Crystal record: NdNi2GeC (Cmcm)

The starting structure is that of HoFe2SiC (Cmcm), with Ho replaced by Nd, Fe replaced by Ni, and Si replaced by Ge.

Method
VASP relaxed the atoms and the lattice in PBE, with PBE PAW potentials (C, Ni_pv, Ge_d, Nd_3), a 520 eV cutoff, Gaussian smearing of 0.1 eV and 7×7×4 k-points along the computed cell's own vectors. The spins are collinear and spin–orbit coupling is left out, so no moment has an orbital part. An atom's moment is the part within a sphere round it, so the atoms' moments needn't add up to the cell's.

Computing times, on virtual CPUs of a shared Intel Xeon server
Method | k-points | Work | Runs | Total CPU time
PBE (VASP) | 7×7×4 | 1 cell of 10 atoms, relaxed | 6 | 3.9 h
A total includes any relaxation, mostly from another method's geometry, and further runs for band edges, spin states, other properties or references, whose cells and meshes can differ.

The 4f electrons of Nd are frozen in the core, as in Nd³⁺, so no computed moment includes theirs. By Hund's rules the free ion has 3.27 μB, from spin and orbit together, and a crystal's field can lower that. The PBE formation energy is against the pure elements, each relaxed by the same method, and has no fitted corrections. In a test on known compounds, such values lay typically 0.05 eV per atom from measured enthalpies, and over 0.18 in one case of ten. It doesn't show whether the crystal is stable against other compounds.

Structure
The crystal is orthorhombic (Cmcm). Its 10-atom cell in POSCAR format:
NdNi2GeC
1.0
1.9412 -5.517 0
1.9412 5.517 0
0 0 6.8836
C Ni Ge Nd
2 4 2 2
Direct
0 0 0.5
0 0 0
0.8399 0.1601 0.561
0.1601 0.8399 0.439
0.1601 0.8399 0.061
0.8399 0.1601 0.939
0.2699 0.7301 0.75
0.7301 0.2699 0.25
0.548 0.452 0.75
0.452 0.548 0.25

Spin moments in μB, without the 4f electrons of Nd, in the same order of atoms:
PBE: 0.00 0.00 0.00 0.00 0.00 0.00 0.00 0.00 0.00 0.00

Results
Net spin moment of the 10-atom cell, without the 4f electrons of Nd: PBE gives 0.00 μB
Formation energy: PBE gives −0.347 eV/atom
Volume: PBE gives 14.74 Å³ per atom

In PBE the state given has no atom with a moment of 0.1 μB or more, and no gap or one of under 0.1 eV. Its spins started with sizes of 1.5 μB on Ni. The crystal was first relaxed from a start with parallel spins, and two other patterns of signs were then tried at that geometry. Both ended with much the same moments as the first. An order that wasn't tried may lie lower. The relaxation kept the symmetry of the atoms and their starting spins. Any distortions of under 0.02 Å were then averaged out.